Orthorhombic TiNb5Ni6 from first principles

TiNb5Ni6 was derived from TiNb5Co6 (Immm) by replacing Co by Ni.

Method
The geometry is from r2SCAN (VASP, 450 eV cutoff) under symmetry constraints. Values from the machine-learned potential PET-OMat-S follow a separate relaxation.

Computing times, on virtual CPUs of a shared Intel Xeon server
Method | k-points | One run
r2SCAN (VASP) | 7×7×7 | not given
r2SCAN (GPAW) | 7×7×7 | 24 min on 8 CPUs
PET-OMat-S | n/a | under 1 s on 1 CPU
One run is the wall time to compute the 12-atom cell from scratch, at fixed geometry with those k-points, plus any analysis of its bands, orbitals and charges, which differs between methods.

A machine-learned potential finds that this structure, once disturbed, distorts and gains at least 16 meV per atom. The properties listed below are for a state with no moment on Ni. The density of states is a broadened average over interpolated bands, and can be 20% or more from the value at the Fermi level itself.

Structure
The crystal is orthorhombic (Immm). Its primitive cell in extended XYZ format, in Å:
12
Lattice="-4.2608 0 0 0 6.5593 0 2.1304 -3.2797 -6.0298" pbc="T T T"
Ti 0 0 0
Ni -2.13 5.283 0
Ni -2.13 1.276 0
Ni -2.13 -1.913 -4.028
Ni 0 5.192 -2.002
Ni -2.13 1.913 -4.028
Ni 0 1.367 -2.002
Nb 0 3.28 0
Nb -2.13 3.28 -1.671
Nb 0 0 -4.359
Nb 0 3.28 -3.691
Nb -2.13 0 -2.339

Properties
Property | Method and value
Formation energy (eV/atom) | r2SCAN gives −0.180, PET-OMat-S gives −0.177
Volume per atom (Å³) | r2SCAN gives 14.04, PET-OMat-S gives 14.35
Density of states within 0.4 eV of E_F (states/eV per atom) | r2SCAN gives 0.96

It has no band gap in r2SCAN, and the states at the Fermi level are mainly Ni d and Nb d.

Stability
At 0 K, PET-OMat-S finds it unstable, with imaginary vibration at the zone centre (down to 86i cm⁻¹).